Relaxed structures: BaO

A uniaxial stress strained BaO along [1-100]. Positive strain is tensile. The atoms and the rest of the lattice relaxed, so that the only stress is the imposed one.

BaO (P63/mmc), relaxed in SG4 (VASP):
{"group": "P6_3/mmc", "cell": {"a": 3.745, "c": 6.538}, "sites": [["Ba", "2c", "1/3", "2/3", 0.25], ["O", "2a", 0, 0, 0]]}

BaO (P63/mmc), relaxed in PBEsol+D3(BJ)+SOC (our DFT code):
{"group": "P6_3/mmc", "cell": {"a": 3.706, "c": 6.481}, "sites": [["Ba", "2c", "1/3", "2/3", 0.25], ["O", "2a", 0, 0, 0]]}

BaO (P63/mmc), relaxed in SCAN (VASP):
{"group": "P6_3/mmc", "cell": {"a": 3.78, "c": 6.603}, "sites": [["Ba", "2c", "1/3", "2/3", 0.25], ["O", "2a", 0, 0, 0]]}

BaO (P63/mmc), relaxed in B3LYP (our DFT code):
{"group": "P6_3/mmc", "cell": {"a": 3.837, "c": 6.682}, "sites": [["Ba", "2c", "1/3", "2/3", 0.25], ["O", "2a", 0, 0, 0]]}

BaO (P63/mmc), -2.4% uniaxial strain along [1-100], relaxed in r2SCAN (our DFT code):
{"group": "Cmcm", "cell": {"a": 3.84, "b": 6.402, "c": 6.63}, "sites": [["Ba", "4c", 0, 0.3335, 0.75], ["O", "4a", 0, 0, 0]]}

BaO (P63/mmc), -2.4% uniaxial strain along [1-100], relaxed in SG4 (VASP):
{"group": "Cmcm", "cell": {"a": 3.799, "b": 6.332, "c": 6.551}, "sites": [["Ba", "4c", 0, 0.3335, 0.75], ["O", "4a", 0, 0, 0]]}

BaO (P63/mmc), -2.4% uniaxial strain along [1-100], relaxed in PBEsol+D3(BJ)+SOC (our DFT code):
{"group": "Cmcm", "cell": {"a": 3.759, "b": 6.265, "c": 6.496}, "sites": [["Ba", "4c", 0, 0.3344, 0.75], ["O", "4a", 0, 0, 0]]}

BaO (P63/mmc), -2.4% uniaxial strain along [1-100], relaxed in SCAN (VASP):
{"group": "Cmcm", "cell": {"a": 3.833, "b": 6.39, "c": 6.616}, "sites": [["Ba", "4c", 0, 0.3337, 0.75], ["O", "4a", 0, 0, 0]]}

BaO (P63/mmc), -2.4% uniaxial strain along [1-100], relaxed in HSE06 (our DFT code):
{"group": "Cmcm", "cell": {"a": 3.834, "b": 6.393, "c": 6.608}, "sites": [["Ba", "4c", 0, 0.3328, 0.75], ["O", "4a", 0, 0, 0]]}

BaO (P63/mmc), -2.4% uniaxial strain along [1-100], relaxed in B3LYP (our DFT code):
{"group": "Cmcm", "cell": {"a": 3.89, "b": 6.486, "c": 6.694}, "sites": [["Ba", "4c", 0, 0.332, 0.75], ["O", "4a", 0, 0, 0]]}

BaO (P63/mmc), -2.4% uniaxial strain along [1-100], relaxed in WC (SIESTA):
{"group": "Cmcm", "cell": {"a": 3.822, "b": 6.373, "c": 6.575}, "sites": [["Ba", "4c", 0, 0.3338, 0.75], ["O", "4a", 0, 0, 0]]}

BaO (P63/mmc), -1.2% uniaxial strain along [1-100], relaxed in r2SCAN (our DFT code):
{"group": "Cmcm", "cell": {"a": 3.812, "b": 6.48, "c": 6.624}, "sites": [["Ba", "4c", 0, 0.3333, 0.75], ["O", "4a", 0, 0, 0]]}

BaO (P63/mmc), -1.2% uniaxial strain along [1-100], relaxed in PBEsol (VASP):
{"group": "Cmcm", "cell": {"a": 3.771, "b": 6.41, "c": 6.545}, "sites": [["Ba", "4c", 0, 0.3334, 0.75], ["O", "4a", 0, 0, 0]]}

BaO (P63/mmc), -1.2% uniaxial strain along [1-100], relaxed in SG4 (VASP):
{"group": "Cmcm", "cell": {"a": 3.771, "b": 6.41, "c": 6.544}, "sites": [["Ba", "4c", 0, 0.3333, 0.75], ["O", "4a", 0, 0, 0]]}

BaO (P63/mmc), -1.2% uniaxial strain along [1-100], relaxed in PBEsol+D3(BJ)+SOC (our DFT code):
{"group": "Cmcm", "cell": {"a": 3.732, "b": 6.342, "c": 6.489}, "sites": [["Ba", "4c", 0, 0.3337, 0.75], ["O", "4a", 0, 0, 0]]}

BaO (P63/mmc), -1.2% uniaxial strain along [1-100], relaxed in SCAN (VASP):
{"group": "Cmcm", "cell": {"a": 3.806, "b": 6.469, "c": 6.61}, "sites": [["Ba", "4c", 0, 0.3334, 0.75], ["O", "4a", 0, 0, 0]]}

BaO (P63/mmc), -1.2% uniaxial strain along [1-100], relaxed in HSE06 (our DFT code):
{"group": "Cmcm", "cell": {"a": 3.807, "b": 6.472, "c": 6.602}, "sites": [["Ba", "4c", 0, 0.333, 0.75], ["O", "4a", 0, 0, 0]]}

BaO (P63/mmc), -1.2% uniaxial strain along [1-100], relaxed in B3LYP (our DFT code):
{"group": "Cmcm", "cell": {"a": 3.862, "b": 6.566, "c": 6.688}, "sites": [["Ba", "4c", 0, 0.3328, 0.75], ["O", "4a", 0, 0, 0]]}

BaO (P63/mmc), -1.2% uniaxial strain along [1-100], relaxed in WC (SIESTA):
{"group": "Cmcm", "cell": {"a": 3.795, "b": 6.451, "c": 6.569}, "sites": [["Ba", "4c", 0, 0.3334, 0.75], ["O", "4a", 0, 0, 0]]}

BaO (P63/mmc), +1.2% uniaxial strain along [1-100], relaxed in r2SCAN (our DFT code):
{"group": "Cmcm", "cell": {"a": 3.763, "b": 6.638, "c": 6.609}, "sites": [["Ba", "4c", 0, 0.3337, 0.25], ["O", "4a", 0, 0, 0]]}

BaO (P63/mmc), +1.2% uniaxial strain along [1-100], relaxed in PBEsol (VASP):
{"group": "Cmcm", "cell": {"a": 3.722, "b": 6.566, "c": 6.53}, "sites": [["Ba", "4c", 0, 0.3336, 0.25], ["O", "4a", 0, 0, 0]]}

BaO (P63/mmc), +1.2% uniaxial strain along [1-100], relaxed in SG4 (VASP):
{"group": "Cmcm", "cell": {"a": 3.721, "b": 6.565, "c": 6.53}, "sites": [["Ba", "4c", 0, 0.3337, 0.25], ["O", "4a", 0, 0, 0]]}

BaO (P63/mmc), +1.2% uniaxial strain along [1-100], relaxed in PBEsol+D3(BJ)+SOC (our DFT code):
{"group": "Cmcm", "cell": {"a": 3.682, "b": 6.496, "c": 6.472}, "sites": [["Ba", "4c", 0, 0.3332, 0.25], ["O", "4a", 0, 0, 0]]}

BaO (P63/mmc), +1.2% uniaxial strain along [1-100], relaxed in SCAN (VASP):
{"group": "Cmcm", "cell": {"a": 3.756, "b": 6.626, "c": 6.595}, "sites": [["Ba", "4c", 0, 0.3335, 0.25], ["O", "4a", 0, 0, 0]]}

BaO (P63/mmc), +1.2% uniaxial strain along [1-100], relaxed in HSE06 (our DFT code):
{"group": "Cmcm", "cell": {"a": 3.758, "b": 6.629, "c": 6.588}, "sites": [["Ba", "4c", 0, 0.334, 0.25], ["O", "4a", 0, 0, 0]]}

BaO (P63/mmc), +1.2% uniaxial strain along [1-100], relaxed in B3LYP (our DFT code):
{"group": "Cmcm", "cell": {"a": 3.814, "b": 6.725, "c": 6.675}, "sites": [["Ba", "4c", 0, 0.3342, 0.25], ["O", "4a", 0, 0, 0]]}

BaO (P63/mmc), +1.2% uniaxial strain along [1-100], relaxed in WC (SIESTA):
{"group": "Cmcm", "cell": {"a": 3.747, "b": 6.608, "c": 6.554}, "sites": [["Ba", "4c", 0, 0.3335, 0.25], ["O", "4a", 0, 0, 0]]}

BaO (P63/mmc), +2.4% uniaxial strain along [1-100], relaxed in r2SCAN (our DFT code):
{"group": "Cmcm", "cell": {"a": 3.741, "b": 6.716, "c": 6.601}, "sites": [["Ba", "4c", 0, 0.3344, 0.25], ["O", "4a", 0, 0, 0]]}

BaO (P63/mmc), +2.4% uniaxial strain along [1-100], relaxed in PBEsol (VASP):
{"group": "Cmcm", "cell": {"a": 3.699, "b": 6.644, "c": 6.521}, "sites": [["Ba", "4c", 0, 0.3343, 0.25], ["O", "4a", 0, 0, 0]]}

BaO (P63/mmc), +2.4% uniaxial strain along [1-100], relaxed in SG4 (VASP):
{"group": "Cmcm", "cell": {"a": 3.699, "b": 6.643, "c": 6.522}, "sites": [["Ba", "4c", 0, 0.3344, 0.25], ["O", "4a", 0, 0, 0]]}

BaO (P63/mmc), +2.4% uniaxial strain along [1-100], relaxed in PBEsol+D3(BJ)+SOC (our DFT code):
{"group": "Cmcm", "cell": {"a": 3.661, "b": 6.573, "c": 6.462}, "sites": [["Ba", "4c", 0, 0.3334, 0.25], ["O", "4a", 0, 0, 0]]}

BaO (P63/mmc), +2.4% uniaxial strain along [1-100], relaxed in SCAN (VASP):
{"group": "Cmcm", "cell": {"a": 3.734, "b": 6.705, "c": 6.587}, "sites": [["Ba", "4c", 0, 0.3341, 0.25], ["O", "4a", 0, 0, 0]]}

BaO (P63/mmc), +2.4% uniaxial strain along [1-100], relaxed in HSE06 (our DFT code):
{"group": "Cmcm", "cell": {"a": 3.736, "b": 6.708, "c": 6.581}, "sites": [["Ba", "4c", 0, 0.3352, 0.25], ["O", "4a", 0, 0, 0]]}

BaO (P63/mmc), +2.4% uniaxial strain along [1-100], relaxed in B3LYP (our DFT code):
{"group": "Cmcm", "cell": {"a": 3.791, "b": 6.805, "c": 6.67}, "sites": [["Ba", "4c", 0, 0.336, 0.25], ["O", "4a", 0, 0, 0]]}

BaO (P63/mmc), +2.4% uniaxial strain along [1-100], relaxed in WC (SIESTA):
{"group": "Cmcm", "cell": {"a": 3.725, "b": 6.686, "c": 6.546}, "sites": [["Ba", "4c", 0, 0.334, 0.25], ["O", "4a", 0, 0, 0]]}

BaO (P63/mmc), +2.4% uniaxial strain along [1-100], other dimensions held, relaxed in r2SCAN (our DFT code):
{"group": "Cmcm", "cell": {"a": 3.787, "b": 6.716, "c": 6.617}, "sites": [["Ba", "4c", 0, 0.3343, 0.25], ["O", "4a", 0, 0, 0]]}

BaO (P63/mmc), +2.4% uniaxial strain along [1-100], other dimensions held, relaxed in PBEsol (VASP):
{"group": "Cmcm", "cell": {"a": 3.746, "b": 6.644, "c": 6.538}, "sites": [["Ba", "4c", 0, 0.3342, 0.25], ["O", "4a", 0, 0, 0]]}

BaO (P63/mmc), +2.4% uniaxial strain along [1-100], other dimensions held, relaxed in SG4 (VASP):
{"group": "Cmcm", "cell": {"a": 3.745, "b": 6.643, "c": 6.538}, "sites": [["Ba", "4c", 0, 0.3343, 0.25], ["O", "4a", 0, 0, 0]]}

BaO (P63/mmc), +2.4% uniaxial strain along [1-100], other dimensions held, relaxed in PBEsol+D3(BJ)+SOC (our DFT code):
{"group": "Cmcm", "cell": {"a": 3.706, "b": 6.573, "c": 6.481}, "sites": [["Ba", "4c", 0, 0.3336, 0.25], ["O", "4a", 0, 0, 0]]}

BaO (P63/mmc), +2.4% uniaxial strain along [1-100], other dimensions held, relaxed in SCAN (VASP):
{"group": "Cmcm", "cell": {"a": 3.78, "b": 6.705, "c": 6.603}, "sites": [["Ba", "4c", 0, 0.334, 0.25], ["O", "4a", 0, 0, 0]]}

BaO (P63/mmc), +2.4% uniaxial strain along [1-100], other dimensions held, relaxed in HSE06 (our DFT code):
{"group": "Cmcm", "cell": {"a": 3.782, "b": 6.708, "c": 6.595}, "sites": [["Ba", "4c", 0, 0.3349, 0.25], ["O", "4a", 0, 0, 0]]}

BaO (P63/mmc), +2.4% uniaxial strain along [1-100], other dimensions held, relaxed in B3LYP (our DFT code):
{"group": "Cmcm", "cell": {"a": 3.837, "b": 6.805, "c": 6.681}, "sites": [["Ba", "4c", 0, 0.3355, 0.25], ["O", "4a", 0, 0, 0]]}

BaO (P63/mmc), +2.4% uniaxial strain along [1-100], other dimensions held, relaxed in WC (SIESTA):
{"group": "Cmcm", "cell": {"a": 3.77, "b": 6.686, "c": 6.562}, "sites": [["Ba", "4c", 0, 0.334, 0.25], ["O", "4a", 0, 0, 0]]}
